Relaxed structures: NbSn4S8Se2

In NbSn4S8Se2, one Sn atom in 16 (next to 3 S and 3 Se) was replaced by Sb, Pb or Bi. All runs used one cell of 60 atoms, in which the atoms and the lattice relaxed.

Sb substituting for Sn (next to 3 S and 3 Se) in NbSn4S8Se2 (P-3m1), 1 in 16, relaxed in r2SCAN+D3(BJ):
{"group": "P3m1", "cell": {"a": 7.282, "c": 29.962}, "sites": [["Nb", "1a", 0, 0, 0.0003], ["Nb", "3d", 0.0007, 0.5003, 0.0005], ["S", "1b", "1/3", "2/3", 0.1432], ["S", "1b", "1/3", "2/3", 0.3509], ["S", "1b", "1/3", "2/3", 0.5504], ["S", "1b", "1/3", "2/3", 0.9535], ["S", "1c", "2/3", "1/3", 0.0474], ["S", "1c", "2/3", "1/3", 0.4489], ["S", "1c", "2/3", "1/3", 0.6484], ["S", "1c", "2/3", "1/3", 0.857], ["S", "3d", 0.1665, 0.333, 0.0474], ["S", "3d", 0.1667, 0.3333, 0.4489], ["S", "3d", 0.1667, 0.3335, 0.6485], ["S", "3d", 0.1698, 0.3395, 0.8579], ["S", "3d", 0.3331, 0.1666, 0.5504], ["S", "3d", 0.3333, 0.1667, 0.1432], ["S", "3d", 0.3333, 0.1667, 0.3509], ["S", "3d", 0.3336, 0.1668, 0.9534], ["Sb", "1a", 0, 0, 0.807], ["Se", "1b", "1/3", "2/3", 0.7537], ["Se", "1c", "2/3", "1/3", 0.2467], ["Se", "3d", 0.1667, 0.3334, 0.2467], ["Se", "3d", 0.3398, 0.1699, 0.7526], ["Sn", "1a", 0, 0, 0.1924], ["Sn", "1a", 0, 0, 0.3999], ["Sn", "1a", 0, 0, 0.5995], ["Sn", "3d", 0, 0.5, 0.3999], ["Sn", "3d", 0, 0.5, 0.5993], ["Sn", "3d", 0.0008, 0.5004, 0.8082], ["Sn", "3d", 0.5, 0, 0.1924]]}

Sb substituting for Sn (next to 3 S and 3 Se) in NbSn4S8Se2 (P-3m1), 1 in 16, relaxed in rVV10:
{"group": "P3m1", "cell": {"a": 7.433, "c": 29.599}, "sites": [["Nb", "1a", 0, 0, 0.0001], ["Nb", "3d", 0.0012, 0.5006, 0.0007], ["S", "1b", "1/3", "2/3", 0.1419], ["S", "1b", "1/3", "2/3", 0.3497], ["S", "1b", "1/3", "2/3", 0.5483], ["S", "1b", "1/3", "2/3", 0.9529], ["S", "1c", "2/3", "1/3", 0.0481], ["S", "1c", "2/3", "1/3", 0.451], ["S", "1c", "2/3", "1/3", 0.6496], ["S", "1c", "2/3", "1/3", 0.8583], ["S", "3d", 0.1665, 0.3329, 0.0482], ["S", "3d", 0.1667, 0.3334, 0.451], ["S", "3d", 0.1667, 0.3335, 0.6497], ["S", "3d", 0.1698, 0.3396, 0.8591], ["S", "3d", 0.333, 0.1665, 0.5483], ["S", "3d", 0.3333, 0.1666, 0.1419], ["S", "3d", 0.3333, 0.1667, 0.3497], ["S", "3d", 0.3336, 0.1668, 0.9528], ["Sb", "1a", 0, 0, 0.806], ["Se", "1b", "1/3", "2/3", 0.7512], ["Se", "1c", "2/3", "1/3", 0.2492], ["Se", "3d", 0.1667, 0.3334, 0.2492], ["Se", "3d", 0.3403, 0.1702, 0.7499], ["Sn", "1a", 0, 0, 0.1929], ["Sn", "1a", 0, 0, 0.4004], ["Sn", "1a", 0, 0, 0.599], ["Sn", "3d", 0, 0.5, 0.4004], ["Sn", "3d", 0.0001, 0.5, 0.5988], ["Sn", "3d", 0.001, 0.5005, 0.8078], ["Sn", "3d", 0.5, 0, 0.1929]]}

Sb substituting for Sn (next to 3 S and 3 Se) in NbSn4S8Se2 (P-3m1), 1 in 16, relaxed in r2SCAN+rVV10:
{"group": "P3m1", "cell": {"a": 7.288, "c": 30.038}, "sites": [["Nb", "1a", 0, 0, 0.0003], ["Nb", "3d", 0.0006, 0.5003, 0.0006], ["S", "1b", "1/3", "2/3", 0.1434], ["S", "1b", "1/3", "2/3", 0.3509], ["S", "1b", "1/3", "2/3", 0.5503], ["S", "1b", "1/3", "2/3", 0.9536], ["S", "1c", "2/3", "1/3", 0.0474], ["S", "1c", "2/3", "1/3", 0.4489], ["S", "1c", "2/3", "1/3", 0.6483], ["S", "1c", "2/3", "1/3", 0.8568], ["S", "3d", 0.1665, 0.333, 0.0474], ["S", "3d", 0.1667, 0.3333, 0.4489], ["S", "3d", 0.1667, 0.3335, 0.6484], ["S", "3d", 0.1698, 0.3395, 0.8577], ["S", "3d", 0.3331, 0.1665, 0.5504], ["S", "3d", 0.3333, 0.1667, 0.1434], ["S", "3d", 0.3333, 0.1667, 0.3509], ["S", "3d", 0.3336, 0.1668, 0.9535], ["Sb", "1a", 0, 0, 0.8068], ["Se", "1b", "1/3", "2/3", 0.7536], ["Se", "1c", "2/3", "1/3", 0.2468], ["Se", "3d", 0.1667, 0.3333, 0.2468], ["Se", "3d", 0.3398, 0.1699, 0.7525], ["Sn", "1a", 0, 0, 0.1926], ["Sn", "1a", 0, 0, 0.3999], ["Sn", "1a", 0, 0, 0.5994], ["Sn", "3d", 0, 0.5, 0.3999], ["Sn", "3d", 0, 0.5, 0.5993], ["Sn", "3d", 0.0008, 0.5004, 0.808], ["Sn", "3d", 0.5, 0, 0.1926]]}

Pb substituting for Sn (next to 3 S and 3 Se) in NbSn4S8Se2 (P-3m1), 1 in 16, relaxed in r2SCAN+D3(BJ):
{"group": "P3m1", "cell": {"a": 7.294, "c": 29.918}, "sites": [["Nb", "1a", 0, 0, 0.0001], ["Nb", "3d", 0.0007, 0.5003, 0.0005], ["Pb", "1a", 0, 0, 0.8075], ["S", "1b", "1/3", "2/3", 0.1431], ["S", "1b", "1/3", "2/3", 0.3507], ["S", "1b", "1/3", "2/3", 0.5504], ["S", "1b", "1/3", "2/3", 0.9537], ["S", "1c", "2/3", "1/3", 0.0473], ["S", "1c", "2/3", "1/3", 0.4488], ["S", "1c", "2/3", "1/3", 0.6484], ["S", "1c", "2/3", "1/3", 0.8575], ["S", "3d", 0.1665, 0.333, 0.0474], ["S", "3d", 0.1667, 0.3334, 0.4488], ["S", "3d", 0.1667, 0.3334, 0.6486], ["S", "3d", 0.1723, 0.3446, 0.8585], ["S", "3d", 0.3331, 0.1666, 0.5504], ["S", "3d", 0.3333, 0.1667, 0.3508], ["S", "3d", 0.3335, 0.1668, 0.9534], ["S", "3d", 0.3336, 0.1668, 0.143], ["Se", "1b", "1/3", "2/3", 0.7533], ["Se", "1c", "2/3", "1/3", 0.2467], ["Se", "3d", 0.1664, 0.3328, 0.2466], ["Se", "3d", 0.3448, 0.1724, 0.7525], ["Sn", "1a", 0, 0, 0.1921], ["Sn", "1a", 0, 0, 0.3999], ["Sn", "1a", 0, 0, 0.5996], ["Sn", "3d", 0, 0.5, 0.1924], ["Sn", "3d", 0, 0.5, 0.3999], ["Sn", "3d", 0, 0.5, 0.5995], ["Sn", "3d", 0.0008, 0.5004, 0.8082]]}

Pb substituting for Sn (next to 3 S and 3 Se) in NbSn4S8Se2 (P-3m1), 1 in 16, relaxed in rVV10:
{"group": "P3m1", "cell": {"a": 7.444, "c": 29.555}, "sites": [["Nb", "1a", 0, 0, 0.9995], ["Nb", "3d", 0.0023, 0.5012, 0.0007], ["Pb", "1a", 0, 0, 0.8062], ["S", "1b", "1/3", "2/3", 0.142], ["S", "1b", "1/3", "2/3", 0.3497], ["S", "1b", "1/3", "2/3", 0.5482], ["S", "1b", "1/3", "2/3", 0.953], ["S", "1c", "2/3", "1/3", 0.048], ["S", "1c", "2/3", "1/3", 0.451], ["S", "1c", "2/3", "1/3", 0.6494], ["S", "1c", "2/3", "1/3", 0.8587], ["S", "3d", 0.1664, 0.3327, 0.0482], ["S", "3d", 0.1667, 0.3334, 0.451], ["S", "3d", 0.1667, 0.3334, 0.6497], ["S", "3d", 0.1723, 0.3447, 0.8596], ["S", "3d", 0.333, 0.1665, 0.5482], ["S", "3d", 0.3332, 0.1666, 0.142], ["S", "3d", 0.3333, 0.1667, 0.3497], ["S", "3d", 0.3337, 0.1669, 0.9528], ["Se", "1b", "1/3", "2/3", 0.7507], ["Se", "1c", "2/3", "1/3", 0.2493], ["Se", "3d", 0.1667, 0.3334, 0.2493], ["Se", "3d", 0.3471, 0.1735, 0.7496], ["Sn", "1a", 0, 0, 0.193], ["Sn", "1a", 0, 0, 0.4005], ["Sn", "1a", 0, 0, 0.599], ["Sn", "3d", 0, 0.5, 0.1929], ["Sn", "3d", 0, 0.5, 0.4004], ["Sn", "3d", 0.0001, 0.5, 0.5989], ["Sn", "3d", 0.001, 0.5005, 0.8077]]}

Pb substituting for Sn (next to 3 S and 3 Se) in NbSn4S8Se2 (P-3m1), 1 in 16, relaxed in r2SCAN+rVV10:
{"group": "P3m1", "cell": {"a": 7.298, "c": 29.998}, "sites": [["Nb", "1a", 0, 0, 0], ["Nb", "3d", 0.001, 0.5005, 0.0004], ["Pb", "1a", 0, 0, 0.8071], ["S", "1b", "1/3", "2/3", 0.1434], ["S", "1b", "1/3", "2/3", 0.351], ["S", "1b", "1/3", "2/3", 0.5504], ["S", "1b", "1/3", "2/3", 0.9536], ["S", "1c", "2/3", "1/3", 0.0472], ["S", "1c", "2/3", "1/3", 0.4489], ["S", "1c", "2/3", "1/3", 0.6483], ["S", "1c", "2/3", "1/3", 0.8571], ["S", "3d", 0.1665, 0.333, 0.0473], ["S", "3d", 0.1667, 0.3334, 0.4489], ["S", "3d", 0.1667, 0.3334, 0.6484], ["S", "3d", 0.1723, 0.3446, 0.8581], ["S", "3d", 0.3332, 0.1666, 0.5504], ["S", "3d", 0.3333, 0.1667, 0.351], ["S", "3d", 0.3335, 0.1667, 0.1434], ["S", "3d", 0.3336, 0.1668, 0.9534], ["Se", "1b", "1/3", "2/3", 0.7531], ["Se", "1c", "2/3", "1/3", 0.2469], ["Se", "3d", 0.1665, 0.3331, 0.2468], ["Se", "3d", 0.3448, 0.1724, 0.7522], ["Sn", "1a", 0, 0, 0.1925], ["Sn", "1a", 0, 0, 0.4], ["Sn", "1a", 0, 0, 0.5995], ["Sn", "3d", 0, 0.5, 0.4], ["Sn", "3d", 0, 0.5, 0.5994], ["Sn", "3d", 0.0008, 0.5004, 0.8078], ["Sn", "3d", 0.5, 0, 0.1926]]}

Bi substituting for Sn (next to 3 S and 3 Se) in NbSn4S8Se2 (P-3m1), 1 in 16, relaxed in r2SCAN+D3(BJ):
{"group": "P3m1", "cell": {"a": 7.3, "c": 29.96}, "sites": [["Bi", "1a", 0, 0, 0.8074], ["Nb", "1a", 0, 0, 0.0001], ["Nb", "3d", 0.0016, 0.5008, 0.001], ["S", "1b", "1/3", "2/3", 0.1434], ["S", "1b", "1/3", "2/3", 0.3509], ["S", "1b", "1/3", "2/3", 0.55], ["S", "1b", "1/3", "2/3", 0.9544], ["S", "1c", "2/3", "1/3", 0.0476], ["S", "1c", "2/3", "1/3", 0.4488], ["S", "1c", "2/3", "1/3", 0.6477], ["S", "1c", "2/3", "1/3", 0.8568], ["S", "3d", 0.1663, 0.3326, 0.0477], ["S", "3d", 0.1667, 0.3333, 0.4488], ["S", "3d", 0.1667, 0.3335, 0.648], ["S", "3d", 0.1758, 0.3516, 0.8588], ["S", "3d", 0.333, 0.1665, 0.55], ["S", "3d", 0.333, 0.1665, 0.1435], ["S", "3d", 0.3333, 0.1667, 0.3509], ["S", "3d", 0.3338, 0.1669, 0.954], ["Se", "1b", "1/3", "2/3", 0.7531], ["Se", "1c", "2/3", "1/3", 0.2468], ["Se", "3d", 0.1669, 0.3338, 0.2469], ["Se", "3d", 0.3477, 0.1738, 0.7516], ["Sn", "1a", 0, 0, 0.1928], ["Sn", "1a", 0, 0, 0.3999], ["Sn", "1a", 0, 0, 0.5991], ["Sn", "3d", 0, 0.5, 0.5989], ["Sn", "3d", 0.0011, 0.5006, 0.8078], ["Sn", "3d", 0.5, 0, 0.3999], ["Sn", "3d", 0.5, 0, 0.1926]]}

Bi substituting for Sn (next to 3 S and 3 Se) in NbSn4S8Se2 (P-3m1), 1 in 16, relaxed in rVV10:
{"group": "P3m1", "cell": {"a": 7.455, "c": 29.563}, "sites": [["Bi", "1a", 0, 0, 0.8063], ["Nb", "1a", 0, 0, 0.9964], ["Nb", "3d", 0.011, 0.5055, 0.0023], ["S", "1b", "1/3", "2/3", 0.1425], ["S", "1b", "1/3", "2/3", 0.3499], ["S", "1b", "1/3", "2/3", 0.5478], ["S", "1b", "1/3", "2/3", 0.9534], ["S", "1c", "2/3", "1/3", 0.0476], ["S", "1c", "2/3", "1/3", 0.451], ["S", "1c", "2/3", "1/3", 0.6487], ["S", "1c", "2/3", "1/3", 0.858], ["S", "3d", 0.1656, 0.3311, 0.0485], ["S", "3d", 0.1667, 0.3334, 0.451], ["S", "3d", 0.1668, 0.3336, 0.6491], ["S", "3d", 0.1757, 0.3515, 0.8598], ["S", "3d", 0.3327, 0.1664, 0.5478], ["S", "3d", 0.3331, 0.1666, 0.1425], ["S", "3d", 0.3333, 0.1667, 0.3499], ["S", "3d", 0.334, 0.167, 0.9534], ["Se", "1b", "1/3", "2/3", 0.7503], ["Se", "1c", "2/3", "1/3", 0.2497], ["Se", "3d", 0.1667, 0.3334, 0.2497], ["Se", "3d", 0.3482, 0.1741, 0.7487], ["Sn", "1a", 0, 0, 0.1934], ["Sn", "1a", 0, 0, 0.4006], ["Sn", "1a", 0, 0, 0.5986], ["Sn", "3d", 0, 0.5, 0.5983], ["Sn", "3d", 0, 0.5, 0.4006], ["Sn", "3d", 0.0013, 0.5007, 0.8072], ["Sn", "3d", 0.5, 0, 0.1934]]}

Bi substituting for Sn (next to 3 S and 3 Se) in NbSn4S8Se2 (P-3m1), 1 in 16, relaxed in r2SCAN+rVV10:
{"group": "P3m1", "cell": {"a": 7.305, "c": 30.03}, "sites": [["Bi", "1a", 0, 0, 0.8072], ["Nb", "1a", 0, 0, 0.0002], ["Nb", "3d", 0.0015, 0.5007, 0.001], ["S", "1b", "1/3", "2/3", 0.1437], ["S", "1b", "1/3", "2/3", 0.351], ["S", "1b", "1/3", "2/3", 0.55], ["S", "1b", "1/3", "2/3", 0.9544], ["S", "1c", "2/3", "1/3", 0.0476], ["S", "1c", "2/3", "1/3", 0.4488], ["S", "1c", "2/3", "1/3", 0.6476], ["S", "1c", "2/3", "1/3", 0.8566], ["S", "3d", 0.1663, 0.3326, 0.0477], ["S", "3d", 0.1667, 0.3333, 0.4488], ["S", "3d", 0.1667, 0.3335, 0.6479], ["S", "3d", 0.1758, 0.3515, 0.8586], ["S", "3d", 0.333, 0.1665, 0.55], ["S", "3d", 0.3333, 0.1666, 0.1437], ["S", "3d", 0.3333, 0.1667, 0.351], ["S", "3d", 0.3338, 0.1669, 0.954], ["Se", "1b", "1/3", "2/3", 0.753], ["Se", "1c", "2/3", "1/3", 0.247], ["Se", "3d", 0.1667, 0.3334, 0.247], ["Se", "3d", 0.3478, 0.1739, 0.7515], ["Sn", "1a", 0, 0, 0.1929], ["Sn", "1a", 0, 0, 0.4], ["Sn", "1a", 0, 0, 0.599], ["Sn", "3d", 0, 0.5, 0.3999], ["Sn", "3d", 0, 0.5, 0.5989], ["Sn", "3d", 0.0011, 0.5006, 0.8076], ["Sn", "3d", 0.5, 0, 0.1928]]}
